Relaxed structures: AgSbS

In AgSbS, one S atom in 8 was replaced by N, O or P. All runs used one cell of 24 atoms, in which the atoms and the lattice relaxed.

AgSbS (Pnma), relaxed in r2SCAN:
{"group": "Pnma", "cell": {"a": 12.451, "b": 4.237, "c": 6.178}, "sites": [["Ag", "4c", 0.1779, 0.25, 0.0319], ["S", "4c", 0.1669, 0.75, 0.8029], ["Sb", "4c", 0.0143, 0.25, 0.3438]]}

AgSbS (Pnma), relaxed in r2SCAN+rVV10:
{"group": "Pnma", "cell": {"a": 12.35, "b": 4.207, "c": 6.146}, "sites": [["Ag", "4c", 0.1785, 0.25, 0.0309], ["S", "4c", 0.167, 0.75, 0.8031], ["Sb", "4c", 0.0157, 0.25, 0.3437]]}

AgSbS (Pnma), relaxed in HISS+SOC:
{"group": "Pnma", "cell": {"a": 12.616, "b": 4.202, "c": 6.152}, "sites": [["Ag", "4c", 0.1768, 0.25, 0.0384], ["S", "4c", 0.1648, 0.75, 0.799], ["Sb", "4c", 0.0112, 0.25, 0.3456]]}

N substituting for S in AgSbS (Pnma), 1 in 8, relaxed in r2SCAN:
24
Lattice="-0.0667 4.2157 6.0718 -0.0667 -4.2157 6.0718 12.2517 0 -0.1342" pbc="T T T"
N 4.224 1.054 1.763
Sb 0.208 1.054 2.115
Ag 8.227 1.054 2.708
Ag 3.856 -0.739 2.957
Sb 12.092 -1.067 3.897
S 8.024 -1.036 4.126
S 2.119 -1.098 4.877
S 2.119 3.206 4.877
Sb 5.767 -1.048 5.028
Sb 5.767 3.156 5.028
Ag 9.999 -1.06 5.739
Ag 9.999 3.168 5.739
Ag 2.161 1.054 6.248
Ag 2.389 -3.162 6.469
Sb 6.182 1.054 6.945
Sb 5.975 -3.162 7.051
S 10.119 -3.162 7.162
S 10.086 1.054 7.154
S 4.012 1.054 8.015
Sb 0.105 1.054 8.153
Ag 8.217 1.054 8.871
Ag 3.789 -1.369 9.029
Sb 12.025 -1.041 9.969
S 7.957 -1.072 10.198

N substituting for S in AgSbS (Pnma), 1 in 8, relaxed in PBEsol:
24
Lattice="-0.0335 4.1556 6.0235 -0.0335 -4.1556 6.0235 12.0277 0 -0.0686" pbc="T T T"
N 4.084 1.039 1.823
Sb 0.25 1.039 2.086
Ag 8.084 1.039 2.728
Ag 3.814 -0.777 2.968
Sb 11.866 -1.051 3.943
S 7.953 -1.03 4.111
S 2.124 -1.091 4.88
S 2.124 3.168 4.88
Sb 5.678 -1.055 5.012
Sb 5.678 3.133 5.012
Ag 9.813 -1.052 5.771
Ag 9.813 3.13 5.771
Ag 2.178 1.039 6.171
Ag 2.41 -3.117 6.397
Sb 6.121 1.039 6.913
Sb 5.891 -3.117 7.062
S 9.956 -3.117 7.142
S 9.934 1.039 7.114
S 3.93 1.039 7.975
Sb 0.18 1.039 8.076
Ag 8.112 1.039 8.813
Ag 3.781 -1.3 8.991
Sb 11.833 -1.027 9.966
S 7.92 -1.047 10.135

N substituting for S in AgSbS (Pnma), 1 in 8, relaxed in r2SCAN+rVV10:
24
Lattice="-0.0761 4.1865 6.0265 -0.0761 -4.1865 6.0265 12.1686 0 -0.1532" pbc="T T T"
N 4.211 1.047 1.734
Sb 0.221 1.047 2.098
Ag 8.186 1.047 2.674
Ag 3.798 -0.728 2.91
Sb 11.993 -1.06 3.852
S 7.951 -1.023 4.082
S 2.107 -1.095 4.841
S 2.107 3.188 4.841
Sb 5.694 -1.037 4.976
Sb 5.694 3.13 4.976
Ag 9.916 -1.05 5.676
Ag 9.916 3.143 5.676
Ag 2.147 1.047 6.201
Ag 2.362 -3.14 6.422
Sb 6.143 1.047 6.893
Sb 5.951 -3.14 6.978
S 10.04 -3.14 7.086
S 9.998 1.047 7.085
S 3.977 1.047 7.972
Sb 0.104 1.047 8.087
Ag 8.166 1.047 8.814
Ag 3.722 -1.366 8.936
Sb 11.917 -1.033 9.879
S 7.875 -1.071 10.108

N substituting for S in AgSbS (Pnma), 1 in 8, relaxed in HSE06:
24
Lattice="-0.0583 4.2194 6.1003 -0.0583 -4.2194 6.1003 12.334 0 -0.1169" pbc="T T T"
N 4.242 1.055 1.781
Sb 0.18 1.055 2.13
Ag 8.263 1.055 2.707
Ag 3.922 -0.749 3.009
Sb 12.205 -1.065 3.923
S 8.082 -1.038 4.162
S 2.125 -1.093 4.895
S 2.125 3.202 4.895
Sb 5.848 -1.051 5.071
Sb 5.848 3.16 5.071
Ag 10.085 -1.056 5.768
Ag 10.085 3.166 5.768
Ag 2.17 1.055 6.296
Ag 2.404 -3.165 6.511
Sb 6.211 1.055 6.971
Sb 5.979 -3.165 7.093
S 10.207 -3.165 7.213
S 10.182 1.055 7.213
S 4.058 1.055 8.034
Sb 0.095 1.055 8.206
Ag 8.257 1.055 8.896
Ag 3.864 -1.361 9.109
Sb 12.147 -1.044 10.023
S 8.024 -1.072 10.262

O substituting for S in AgSbS (Pnma), 1 in 8, relaxed in r2SCAN:
24
Lattice="-0.017 4.2019 6.095 -0.017 -4.2019 6.095 12.3339 0 -0.0346" pbc="T T T"
O 4.253 1.05 1.657
Sb 0.209 1.05 2.181
Ag 8.214 1.05 2.746
Ag 3.924 -0.832 3.038
Sb 12.198 -1.074 4.048
S 8.18 -1.042 4.243
S 2.159 -1.064 4.893
S 2.159 3.165 4.893
Sb 5.895 -1.008 5.076
Sb 5.895 3.109 5.076
Ag 10.099 -1.062 5.896
Ag 10.099 3.163 5.896
Ag 2.22 1.05 6.315
Ag 2.257 -3.151 6.424
Sb 6.063 -3.151 7.044
Sb 6.333 1.05 7.02
S 10.27 -3.151 7.328
S 10.268 1.05 7.296
S 4.117 1.05 8.012
Sb 0.19 1.05 8.217
Ag 8.346 1.05 8.951
Ag 3.907 -1.269 9.133
Sb 12.181 -1.027 10.143
S 8.163 -1.059 10.338

O substituting for S in AgSbS (Pnma), 1 in 8, relaxed in PBEsol:
24
Lattice="-0.0151 4.1499 6.0048 -0.0151 -4.1499 6.0048 12.1821 0 -0.0305" pbc="T T T"
O 4.126 1.037 1.682
Sb 0.21 1.037 2.12
Ag 8.122 1.037 2.738
Ag 3.894 -0.861 3.004
Sb 12.039 -1.061 4.003
S 8.114 -1.035 4.163
S 2.167 -1.049 4.832
S 2.167 3.124 4.832
Sb 5.816 -1.006 4.999
Sb 5.816 3.081 4.999
Ag 9.972 -1.055 5.816
Ag 9.972 3.13 5.816
Ag 2.208 1.037 6.196
Ag 2.218 -3.112 6.28
Sb 6.28 1.037 6.932
Sb 5.967 -3.112 7.001
S 10.093 -3.112 7.205
S 10.121 1.037 7.158
S 4.041 1.037 7.895
Sb 0.209 1.037 8.07
Ag 8.274 1.037 8.824
Ag 3.879 -1.214 9.009
Sb 12.024 -1.013 10.008
S 8.099 -1.04 10.167

O substituting for S in AgSbS (Pnma), 1 in 8, relaxed in r2SCAN+rVV10:
24
Lattice="-0.0246 4.1708 6.0521 -0.0246 -4.1708 6.0521 12.2427 0 -0.05" pbc="T T T"
O 4.227 1.043 1.62
Sb 0.223 1.043 2.18
Ag 8.146 1.043 2.696
Ag 3.854 -0.8 2.982
Sb 12.095 -1.068 4.022
S 8.112 -1.024 4.197
S 2.151 -1.057 4.866
S 2.151 3.142 4.866
Sb 5.822 -0.986 5.014
Sb 5.822 3.071 5.014
Ag 10.007 -1.053 5.849
Ag 10.007 3.139 5.849
Ag 2.216 1.043 6.283
Ag 2.226 -3.128 6.385
Sb 6.025 -3.128 6.955
Sb 6.298 1.043 6.966
S 10.185 1.043 7.239
S 10.188 -3.128 7.266
S 4.092 1.043 7.98
Sb 0.198 1.043 8.167
Ag 8.289 1.043 8.896
Ag 3.829 -1.286 9.034
Sb 12.07 -1.017 10.074
S 8.088 -1.062 10.249

O substituting for S in AgSbS (Pnma), 1 in 8, relaxed in HSE06:
24
Lattice="-0.0111 4.1958 6.1198 -0.0111 -4.1958 6.1198 12.471 0 -0.0224" pbc="T T T"
O 4.319 1.049 1.669
Sb 0.181 1.049 2.179
Ag 8.315 1.049 2.783
Ag 4.011 -0.872 3.106
Sb 12.355 -1.07 4.051
S 8.267 -1.051 4.29
S 2.156 -1.06 4.892
S 2.156 3.158 4.892
Sb 6.003 -1.021 5.127
Sb 6.003 3.118 5.127
Ag 10.238 -1.06 5.909
Ag 10.238 3.158 5.909
Ag 2.218 1.049 6.341
Ag 2.292 -3.147 6.45
Sb 6.377 1.049 7.045
Sb 6.121 -3.147 7.098
S 10.392 1.049 7.348
S 10.398 -3.147 7.379
S 4.162 1.049 7.997
Sb 0.163 1.049 8.247
Ag 8.419 1.049 8.965
Ag 4 -1.226 9.226
Sb 12.344 -1.028 10.171
S 8.256 -1.047 10.41

O substituting for S in AgSbS (Pnma), 1 in 8, relaxed in HISS+SOC:
24
Lattice="-0.0136 4.1704 6.0798 -0.0136 -4.1704 6.0798 12.4854 0 -0.0271" pbc="T T T"
O 4.344 1.043 1.644
Sb 0.171 1.043 2.164
Ag 8.328 1.043 2.744
Ag 4.002 -0.844 3.086
Sb 12.38 -1.058 4.021
S 8.258 -1.046 4.264
S 2.145 -1.053 4.859
S 2.145 3.139 4.859
Sb 6.013 -1.014 5.091
Sb 6.013 3.099 5.091
Ag 10.249 -1.052 5.846
Ag 10.249 3.137 5.846
Ag 2.211 1.043 6.33
Ag 2.319 -3.128 6.44
Sb 6.127 -3.128 7.035
Sb 6.368 1.043 6.992
S 10.42 -3.128 7.33
S 10.413 1.043 7.304
S 4.178 1.043 7.948
Sb 0.146 1.043 8.205
Ag 8.419 1.043 8.881
Ag 3.989 -1.242 9.166
Sb 12.366 -1.027 10.101
S 8.244 -1.039 10.344

P substituting for S in AgSbS (Pnma), 1 in 8, relaxed in r2SCAN:
24
Lattice="-0.0273 4.2708 6.1421 -0.0273 -4.2708 6.1421 12.359 0 -0.055" pbc="T T T"
P 4.119 1.068 2
Sb 0.194 1.068 2.106
Ag 8.398 1.068 2.827
Ag 3.957 -1.033 3.195
Sb 12.168 -1.073 3.969
S 8.192 -1.049 4.199
S 2.053 -1.117 4.967
S 2.053 3.252 4.967
Sb 5.957 -1.093 5.158
Sb 5.957 3.228 5.158
Ag 10.119 -1.071 5.889
Ag 10.119 3.206 5.889
Ag 2.168 1.068 6.256
Ag 2.337 -3.203 6.425
Sb 6.309 -3.203 7.116
Sb 6.295 1.068 7.055
S 10.269 -3.203 7.268
S 10.235 1.068 7.276
S 4.056 1.068 8.006
Sb 0.135 1.068 8.236
Ag 8.329 1.068 9.002
Ag 3.93 -1.102 9.337
Sb 12.141 -1.062 10.111
S 8.165 -1.086 10.341

P substituting for S in AgSbS (Pnma), 1 in 8, relaxed in PBEsol:
24
Lattice="-0.0191 4.215 6.0831 -0.0191 -4.215 6.0831 12.1418 0 -0.039" pbc="T T T"
P 4.022 1.054 2.014
Sb 0.226 1.054 2.066
Ag 8.281 1.054 2.82
Ag 3.872 -1.039 3.183
Sb 11.937 -1.051 3.953
S 8.096 -1.039 4.14
S 2.047 -1.1 4.951
S 2.047 3.207 4.951
Sb 5.847 -1.091 5.106
Sb 5.847 3.199 5.106
Ag 9.932 -1.056 5.856
Ag 9.932 3.164 5.856
Ag 2.139 1.054 6.195
Ag 2.322 -3.161 6.347
Sb 6.203 1.054 7
Sb 6.233 -3.161 7.071
S 10.076 -3.161 7.18
S 10.032 1.054 7.19
S 3.952 1.054 7.952
Sb 0.158 1.054 8.147
Ag 8.196 1.054 8.919
Ag 3.853 -1.068 9.267
Sb 11.918 -1.056 10.036
S 8.076 -1.068 10.223

P substituting for S in AgSbS (Pnma), 1 in 8, relaxed in r2SCAN+rVV10:
24
Lattice="-0.0273 4.2451 6.1095 -0.0273 -4.2451 6.1095 12.2469 0 -0.0554" pbc="T T T"
P 4.102 1.061 2.005
Sb 0.219 1.061 2.095
Ag 8.353 1.061 2.831
Ag 3.906 -1.039 3.173
Sb 12.037 -1.068 3.943
S 8.114 -1.045 4.172
S 2.032 -1.119 4.945
S 2.032 3.241 4.945
Sb 5.881 -1.093 5.133
Sb 5.881 3.216 5.133
Ag 10.017 -1.065 5.862
Ag 10.017 3.187 5.862
Ag 2.145 1.061 6.199
Ag 2.338 -3.184 6.394
Sb 6.247 1.061 7.014
Sb 6.287 -3.184 7.083
S 10.183 -3.184 7.224
S 10.134 1.061 7.23
S 4.006 1.061 7.957
Sb 0.147 1.061 8.185
Ag 8.255 1.061 8.96
Ag 3.878 -1.083 9.283
Sb 12.01 -1.054 10.053
S 8.087 -1.078 10.282

P substituting for S in AgSbS (Pnma), 1 in 8, relaxed in HSE06:
24
Lattice="-0.0399 4.264 6.167 -0.0399 -4.264 6.167 12.4803 0 -0.0801" pbc="T T T"
P 4.158 1.066 1.993
Sb 0.156 1.066 2.133
Ag 8.451 1.066 2.783
Ag 4.004 -1.038 3.222
Sb 12.314 -1.076 3.957
S 8.251 -1.043 4.21
S 2.062 -1.113 4.965
S 2.062 3.245 4.965
Sb 6.036 -1.082 5.167
Sb 6.036 3.214 5.167
Ag 10.229 -1.066 5.867
Ag 10.229 3.198 5.867
Ag 2.162 1.066 6.309
Ag 2.297 -3.198 6.474
Sb 6.306 -3.198 7.118
Sb 6.324 1.066 7.061
S 10.359 -3.198 7.294
S 10.331 1.066 7.304
S 4.106 1.066 8.011
Sb 0.094 1.066 8.281
Ag 8.389 1.066 9.007
Ag 3.964 -1.094 9.389
Sb 12.274 -1.056 10.124
S 8.211 -1.089 10.377
